Computed properties of SrGa2Al (Pnma)

The starting structure is a calculated one from the Alexandria database (agm005695659).

How was it computed?
Our DFT code relaxed the cell in r2SCAN, with our DFT code's soft PAW datasets, plane waves to 500 eV, Gaussian smearing of 0.1 eV. That geometry also served for TASK (VASP). A copy was also relaxed with PBEsol (our DFT code) and the machine-learned potential PET-MAD-S 1.6.

Computing times, on virtual CPUs of a shared Intel Xeon server
Method | k-points | One run
r2SCAN (our DFT code) | 4×7×3 | 2.6 min on 1 CPU
r2SCAN (GPAW) | 4×7×3 | not given
PBEsol (our DFT code) | 4×7×3 | 80 s on 1 CPU
TASK (VASP) | 4×7×3 | not given
r2SCAN+SOC (our DFT code) | 4×7×3 | 1.7 min on 4 CPUs
HSE06 (our DFT code) | 4×7×3 | 1.7 min on 6 CPUs
PET-MAD-S 1.6 | n/a | under 1 s on 1 CPU
One run is the wall time to compute the 16-atom cell from scratch, at fixed geometry with those k-points, plus any analysis of its bands, orbitals and charges, which differs between methods.

TASK is a meta-GGA for band gaps, whose exchange depends strongly on the kinetic energy density, with LDA correlation. The density of states is a broadened average over interpolated bands, and can be 20% or more from the value at the Fermi level itself.

Where are the atoms?
data_SrGa2Al
_symmetry_space_group_name_H-M 'Pnma'
_symmetry_Int_Tables_number 62
_cell_length_a 7.587
_cell_length_b 4.184
_cell_length_c 11.501
_cell_angle_alpha 90
_cell_angle_beta 90
_cell_angle_gamma 90
loop_
_atom_site_label
_atom_site_fract_x
_atom_site_fract_y
_atom_site_fract_z
Al1 0.134 0.25 0.561
Ga1 0.041 0.25 0.3426
Ga2 0.2023 0.25 0.1482
Sr1 0.1269 0.25 0.8635

What is known of its stability?
At 0 K, PBEsol finds no imaginary vibration at the zone centre.

What does the calculation predict?
Formation energy (eV/atom): r2SCAN gives −0.486, PBEsol gives −0.429, PET-MAD-S 1.6 gives −0.488
Volume per atom (Å³): r2SCAN gives 22.82, PBEsol gives 22.30, PET-MAD-S 1.6 gives 22.75
Bulk modulus (GPa): PBEsol gives 55, PET-MAD-S 1.6 gives 51
Density of states within 0.4 eV of E_F (states/eV per atom): r2SCAN gives 0.29, PBEsol gives 0.33, TASK gives 0.24
Shear modulus (GPa): PBEsol gives 39, PET-MAD-S 1.6 gives 39
Debye temperature from elasticity (K): PBEsol gives 337, PET-MAD-S 1.6 gives 336

It has no band gap in r2SCAN. It has none in HSE06 either.